Computed properties of Pb2ScNiAsO3 (P4/nmm)

This crystal was derived from Sr2ScNiAsO3 (P4/nmm) by replacing Sr by Pb.

Method
r2SCAN: meta-GGA DFT (VASP), gave the structure
HSE06: hybrid DFT (VASP), at the r2SCAN geometry
PBEsol: plane-wave DFT (VASP), relaxed for itself
CHGNet 0.3.0: machine-learned potential, relaxed for itself

Computing times, on virtual CPUs of a shared AMD EPYC server
Method | k-points | One run
r2SCAN (VASP) | 8×8×2 | not given
r2SCAN (GPAW) | 8×8×2 | 20 min on 8 CPUs
PBEsol (VASP) | 8×8×2 | not given
MS0 (VASP) | 8×8×2 | not given
HSE06 (VASP) | 8×8×2 | not given
CHGNet 0.3.0 | n/a | under 1 s on 1 CPU
PBEsol+DMFT (w2dynamics) | 8×8×2 | not given
One run is the wall time to compute the 16-atom cell from scratch, at fixed geometry with those k-points, plus any analysis of its bands, orbitals and charges, which differs between methods. HSE06 (VASP) takes its exact exchange from every second k-point along each axis. DMFT's k-points and times are for primitive cells, which can have fewer atoms, and one run covers its bands and all the iterations of its loop.

A machine-learned potential finds that this structure, once disturbed, distorts and gains at least 15 meV per atom. The properties listed below are for a state with no moment on Ni. HSE06 tends to make a metal's bands too wide and its moments too large, so a GGA is often nearer to measurement. The density of states is a broadened average over interpolated bands, and can be 20% or more from the value at the Fermi level itself. The k-mesh alone can make changes of about 3% in the density of states, so its trend here is hardly resolved.

Structure
The crystal is tetragonal (P4/nmm). Its primitive cell in POSCAR format:
Pb2ScNiAsO3
1.0
4.0883 0 0
0 4.0883 0
0 0 15.5127
O Sc Ni As Pb
6 2 2 2 4
Direct
0.5 0 0.5674
0 0.5 0.4326
0 0 0.2805
0.5 0.5 0.7195
0.5 0.5 0.2805
0 0 0.7195
0.5 0 0.6975
0 0.5 0.3025
0 0 0
0.5 0.5 0
0.5 0 0.9275
0 0.5 0.0725
0.5 0 0.1774
0 0.5 0.8226
0.5 0 0.4163
0 0.5 0.5837

Stability
At 0 K, CHGNet 0.3.0 finds it unstable, with imaginary vibration at the zone centre (down to 100i cm⁻¹).

Properties
Property | r2SCAN | HSE06 | PBEsol | CHGNet 0.3.0
Formation energy (eV/atom) | −1.624 | n/a | −1.521 | n/a
Volume per atom (Å³) | 16.21 | n/a | 15.83 | 16.78
Density of states within 0.4 eV of E_F (states/eV per atom) | 0.21 | 0.13 | 0.22 | n/a

It has no band gap in r2SCAN. It has none in HSE06 either. Dynamical mean-field theory (PBEsol+DMFT in w2dynamics; U = 8.9 eV and J = 0.93 eV on Ni d; a static U of 2 eV on As p and 8 eV on O p) describes the paramagnet at 600 K. Such results depend on U and J, and some true Mott insulators stay metals. The paramagnet is a Fermi liquid. It has a mass enhancement of 1.1 and no large unscreened d moment.